Relaxed structures: MgHfZnCd

The Cd and Zn atoms of MgHfZnCd were arranged in different patterns on the sites that they share. All patterns used one cell of 16 atoms with 8 of these sites, and the atoms and the lattice relaxed.

MgHfZnCd (I4/mmm), relaxed in PBEsol (VASP):
{"group": "I4/mmm", "cell": {"a": 9.171, "c": 7.118}, "sites": [["Cd", "8j", 0, 0.2417, 0.5], ["Hf", "4d", 0, 0.5, 0.25], ["Hf", "4e", 0, 0, 0.2113], ["Mg", "8f", 0.25, 0.25, 0.25], ["Zn", "8i", 0, 0.2599, 0]]}

MgHfZnCd (Amm2), relaxed in r2SCAN (VASP):
{"group": "Amm2", "cell": {"a": 4.61, "b": 7.126, "c": 9.279}, "sites": [["Cd", "2a", 0, 0, 0.0033], ["Cd", "2b", 0.5, 0, 0.2374], ["Hf", "4e", 0.5, 0.2239, 0.5016], ["Mg", "4d", 0, 0.2354, 0.7491], ["Zn", "2a", 0, 0, 0.4941], ["Zn", "2b", 0.5, 0, 0.7639]]}

MgHfZnCd (Amm2), relaxed in PBEsol (VASP):
{"group": "Amm2", "cell": {"a": 4.583, "b": 7.093, "c": 9.221}, "sites": [["Cd", "2a", 0, 0, 0.5024], ["Cd", "2b", 0.5, 0, 0.7367], ["Hf", "4e", 0.5, 0.2233, 0.0016], ["Mg", "4d", 0, 0.2371, 0.2492], ["Zn", "2a", 0, 0, 0.9945], ["Zn", "2b", 0.5, 0, 0.2649]]}

MgHfZnCd (Cm), relaxed in PBEsol (VASP):
{"group": "Cm", "cell": {"a": 12.999, "b": 7.06, "c": 9.135, "beta": 134.42}, "sites": [["Cd", "2a", 0.2416, 0.5, 0.2426], ["Cd", "2a", 0.2586, 0, 0.2572], ["Cd", "2a", 0.2587, 0, 0.7597], ["Cd", "2a", 0.4984, 0, 0.2438], ["Hf", "4b", 0.0054, 0.246, 0.5111], ["Hf", "4b", 0.4939, 0.2774, 0.989], ["Mg", "4b", 0.2479, 0.2622, 0.9954], ["Mg", "4b", 0.2523, 0.2513, 0.5044], ["Zn", "2a", 0.0022, 0, 0.2584], ["Zn", "2a", 0.0026, 0, 0.7466], ["Zn", "2a", 0.2408, 0.5, 0.7389], ["Zn", "2a", 0.4979, 0, 0.7531]]}
